Relaxed structures: Ca3SiO

Biaxial strain was applied to Ca3SiO in the (010) plane. Positive strain is tensile. The atoms and the rest of the lattice relaxed, so that the only stress is the imposed one.

Ca3SiO (Pnma), relaxed in HSE06 (VASP):
{"group": "Pnma", "cell": {"a": 6.654, "b": 9.419, "c": 6.674}, "sites": [["Ca", "4c", 0.0013, 0.25, 0.964], ["Ca", "8d", 0.2386, 0.0183, 0.2614], ["O", "4a", 0, 0, 0], ["Si", "4c", 0.0047, 0.75, 0.5008]]}

Ca3SiO (Pnma), relaxed in PBEsol (VASP):
{"group": "Pnma", "cell": {"a": 6.592, "b": 9.329, "c": 6.613}, "sites": [["Ca", "4c", 0.0012, 0.25, 0.9636], ["Ca", "8d", 0.2401, 0.0185, 0.2599], ["O", "4a", 0, 0, 0], ["Si", "4c", 0.0041, 0.75, 0.5008]]}

Ca3SiO (Pnma), -0.5% biaxial strain in the (010) plane, relaxed in HSE06 (VASP):
{"group": "Pnma", "cell": {"a": 6.622, "b": 9.441, "c": 6.64}, "sites": [["Ca", "4c", 0.0014, 0.25, 0.9652], ["Ca", "8d", 0.237, 0.0179, 0.263], ["O", "4a", 0, 0, 0], ["Si", "4c", 0.0052, 0.75, 0.5014]]}

Ca3SiO (Pnma), -0.5% biaxial strain in the (010) plane, relaxed in PBEsol (VASP):
{"group": "Pnma", "cell": {"a": 6.559, "b": 9.353, "c": 6.58}, "sites": [["Ca", "4c", 0.001, 0.25, 0.9663], ["Ca", "8d", 0.2398, 0.0172, 0.2602], ["O", "4a", 0, 0, 0], ["Si", "4c", 0.0039, 0.75, 0.5012]]}

Ca3SiO (Pnma), -0.5% biaxial strain in the (010) plane, relaxed in r2SCAN (VASP):
{"group": "Pnma", "cell": {"a": 6.618, "b": 9.437, "c": 6.641}, "sites": [["Ca", "4c", 0.0015, 0.25, 0.9636], ["Ca", "8d", 0.2374, 0.0187, 0.2626], ["O", "4a", 0, 0, 0], ["Si", "4c", 0.0053, 0.75, 0.5015]]}

Ca3SiO (Pnma), +0.5% biaxial strain in the (010) plane, relaxed in HSE06 (VASP):
{"group": "Pnma", "cell": {"a": 6.688, "b": 9.401, "c": 6.707}, "sites": [["Ca", "4c", 0.0016, 0.25, 0.9621], ["Ca", "8d", 0.2386, 0.0192, 0.2615], ["O", "4a", 0, 0, 0], ["Si", "4c", 0.0051, 0.75, 0.5004]]}

Ca3SiO (Pnma), +0.5% biaxial strain in the (010) plane, relaxed in PBEsol (VASP):
{"group": "Pnma", "cell": {"a": 6.625, "b": 9.305, "c": 6.646}, "sites": [["Ca", "4c", 0.0013, 0.25, 0.9621], ["Ca", "8d", 0.2402, 0.0191, 0.2598], ["O", "4a", 0, 0, 0], ["Si", "4c", 0.0044, 0.75, 0.5004]]}

Ca3SiO (Pnma), +0.5% biaxial strain in the (010) plane, relaxed in r2SCAN (VASP):
{"group": "Pnma", "cell": {"a": 6.685, "b": 9.396, "c": 6.708}, "sites": [["Ca", "4c", 0.0017, 0.25, 0.9607], ["Ca", "8d", 0.2387, 0.0199, 0.2613], ["O", "4a", 0, 0, 0], ["Si", "4c", 0.0053, 0.75, 0.5005]]}

Ca3SiO (Pnma), +1% biaxial strain in the (010) plane, relaxed in HSE06 (VASP):
{"group": "Pnma", "cell": {"a": 6.721, "b": 9.377, "c": 6.741}, "sites": [["Ca", "4c", 0.0017, 0.25, 0.961], ["Ca", "8d", 0.2385, 0.0196, 0.2615], ["O", "4a", 0, 0, 0], ["Si", "4c", 0.0053, 0.75, 0.4998]]}

Ca3SiO (Pnma), +1% biaxial strain in the (010) plane, relaxed in PBEsol (VASP):
{"group": "Pnma", "cell": {"a": 6.658, "b": 9.281, "c": 6.679}, "sites": [["Ca", "4c", 0.0014, 0.25, 0.9613], ["Ca", "8d", 0.2407, 0.0194, 0.2593], ["O", "4a", 0, 0, 0], ["Si", "4c", 0.0043, 0.75, 0.4998]]}

Ca3SiO (Pnma), +1% biaxial strain in the (010) plane, relaxed in r2SCAN (VASP):
{"group": "Pnma", "cell": {"a": 6.718, "b": 9.376, "c": 6.741}, "sites": [["Ca", "4c", 0.0018, 0.25, 0.9593], ["Ca", "8d", 0.2392, 0.0204, 0.2608], ["O", "4a", 0, 0, 0], ["Si", "4c", 0.0053, 0.75, 0.4999]]}

Ca3SiO (Pnma), +1% biaxial strain in the (010) plane, other dimensions held, relaxed in HSE06 (VASP):
{"group": "Pnma", "cell": {"a": 6.721, "b": 9.42, "c": 6.741}, "sites": [["Ca", "4c", 0.0019, 0.25, 0.9615], ["Ca", "8d", 0.2371, 0.0194, 0.2629], ["O", "4a", 0, 0, 0], ["Si", "4c", 0.0059, 0.75, 0.5002]]}

Ca3SiO (Pnma), +1% biaxial strain in the (010) plane, other dimensions held, relaxed in PBEsol (VASP):
{"group": "Pnma", "cell": {"a": 6.658, "b": 9.329, "c": 6.679}, "sites": [["Ca", "4c", 0.0016, 0.25, 0.9603], ["Ca", "8d", 0.2394, 0.02, 0.2606], ["O", "4a", 0, 0, 0], ["Si", "4c", 0.0051, 0.75, 0.5003]]}

Ca3SiO (Pnma), +1% biaxial strain in the (010) plane, other dimensions held, relaxed in r2SCAN (VASP):
{"group": "Pnma", "cell": {"a": 6.718, "b": 9.415, "c": 6.741}, "sites": [["Ca", "4c", 0.002, 0.25, 0.959], ["Ca", "8d", 0.2382, 0.0206, 0.2618], ["O", "4a", 0, 0, 0], ["Si", "4c", 0.0058, 0.75, 0.5003]]}
